Relaxed structures: HfTiC2

In HfTiC2, every Ti atom was replaced by Zr, Nb or Ta. Each began in the structure of HfTiC2, and the atoms and the lattice relaxed within its symmetry.

HfTiC2 (P4/mmm), relaxed in LDA (GPAW):
{"group": "P4/mmm", "cell": {"a": 3.144, "c": 4.431}, "sites": [["C", "1b", 0, 0, 0.5], ["C", "1c", 0.5, 0.5, 0], ["Hf", "1a", 0, 0, 0], ["Ti", "1d", 0.5, 0.5, 0.5]]}

HfTiC2 (P4/mmm), relaxed in r2SCAN+rVV10 (VASP):
{"group": "P4/mmm", "cell": {"a": 3.182, "c": 4.486}, "sites": [["C", "1b", 0, 0, 0.5], ["C", "1c", 0.5, 0.5, 0], ["Hf", "1a", 0, 0, 0], ["Ti", "1d", 0.5, 0.5, 0.5]]}

HfTiC2 (P4/mmm), relaxed in optB88-vdW (CP2K):
{"group": "P4/mmm", "cell": {"a": 3.192, "c": 4.498}, "sites": [["C", "1b", 0, 0, 0.5], ["C", "1c", 0.5, 0.5, 0], ["Hf", "1a", 0, 0, 0], ["Ti", "1d", 0.5, 0.5, 0.5]]}

HfZrC2 (P4/mmm), relaxed in r2SCAN+rVV10 (VASP):
{"group": "P4/mmm", "cell": {"a": 3.3, "c": 4.667}, "sites": [["C", "1b", 0, 0, 0.5], ["C", "1c", 0.5, 0.5, 0], ["Hf", "1a", 0, 0, 0], ["Zr", "1d", 0.5, 0.5, 0.5]]}

HfNbC2 (P4/mmm), relaxed in r2SCAN (VASP):
{"group": "P4/mmm", "cell": {"a": 3.222, "c": 4.545}, "sites": [["C", "1b", 0, 0, 0.5], ["C", "1c", 0.5, 0.5, 0], ["Hf", "1a", 0, 0, 0], ["Nb", "1d", 0.5, 0.5, 0.5]]}

HfNbC2 (P4/mmm), relaxed in r2SCAN+rVV10 (VASP):
{"group": "P4/mmm", "cell": {"a": 3.217, "c": 4.539}, "sites": [["C", "1b", 0, 0, 0.5], ["C", "1c", 0.5, 0.5, 0], ["Hf", "1a", 0, 0, 0], ["Nb", "1d", 0.5, 0.5, 0.5]]}

HfTaC2 (P4/mmm), relaxed in r2SCAN+rVV10 (VASP):
{"group": "P4/mmm", "cell": {"a": 3.211, "c": 4.528}, "sites": [["C", "1b", 0, 0, 0.5], ["C", "1c", 0.5, 0.5, 0], ["Hf", "1a", 0, 0, 0], ["Ta", "1d", 0.5, 0.5, 0.5]]}

HfTaC2 (P4/mmm), relaxed in optB88-vdW (CP2K):
{"group": "P4/mmm", "cell": {"a": 3.218, "c": 4.539}, "sites": [["C", "1b", 0, 0, 0.5], ["C", "1c", 0.5, 0.5, 0], ["Hf", "1a", 0, 0, 0], ["Ta", "1d", 0.5, 0.5, 0.5]]}

HfZrC2 (P4/mmm), held on the lattice of HfTiC2, relaxed in r2SCAN (VASP):
{"group": "P4/mmm", "cell": {"a": 3.187, "c": 4.492}, "sites": [["C", "1b", 0, 0, 0.5], ["C", "1c", 0.5, 0.5, 0], ["Hf", "1a", 0, 0, 0], ["Zr", "1d", 0.5, 0.5, 0.5]]}

HfZrC2 (P4/mmm), held on the lattice of HfTiC2, relaxed in PBEsol (VASP):
{"group": "P4/mmm", "cell": {"a": 3.164, "c": 4.459}, "sites": [["C", "1b", 0, 0, 0.5], ["C", "1c", 0.5, 0.5, 0], ["Hf", "1a", 0, 0, 0], ["Zr", "1d", 0.5, 0.5, 0.5]]}

HfZrC2 (P4/mmm), held on the lattice of HfTiC2, relaxed in LDA (GPAW):
{"group": "P4/mmm", "cell": {"a": 3.144, "c": 4.431}, "sites": [["C", "1b", 0, 0, 0.5], ["C", "1c", 0.5, 0.5, 0], ["Hf", "1a", 0, 0, 0], ["Zr", "1d", 0.5, 0.5, 0.5]]}

HfZrC2 (P4/mmm), held on the lattice of HfTiC2, relaxed in r2SCAN+rVV10 (VASP):
{"group": "P4/mmm", "cell": {"a": 3.182, "c": 4.485}, "sites": [["C", "1b", 0, 0, 0.5], ["C", "1c", 0.5, 0.5, 0], ["Hf", "1a", 0, 0, 0], ["Zr", "1d", 0.5, 0.5, 0.5]]}
